Relaxed structures: Pt2Si

In Pt2Si at 5 GPa, every Pt atom was replaced by Co, Ni or Ru. Each began in the structure of Pt2Si, and the atoms and the lattice relaxed at 5 GPa within its symmetry.

Co2Si (P-62m), at 5 GPa, spin-polarized, relaxed in PBEsol:
{"group": "P-62m", "cell": {"a": 5.708, "c": 3.396}, "sites": [["Co", "3f", 0, 0.253, 0], ["Co", "3g", 0, 0.5919, 0.5], ["Si", "1b", 0, 0, 0.5], ["Si", "2c", "1/3", "2/3", 0]]}

Ru2Si (P-62m), at 5 GPa, relaxed in PBEsol:
{"group": "P-62m", "cell": {"a": 6.0, "c": 3.755}, "sites": [["Ru", "3f", 0, 0.2558, 0], ["Ru", "3g", 0, 0.5935, 0.5], ["Si", "1b", 0, 0, 0.5], ["Si", "2c", "1/3", "2/3", 0]]}
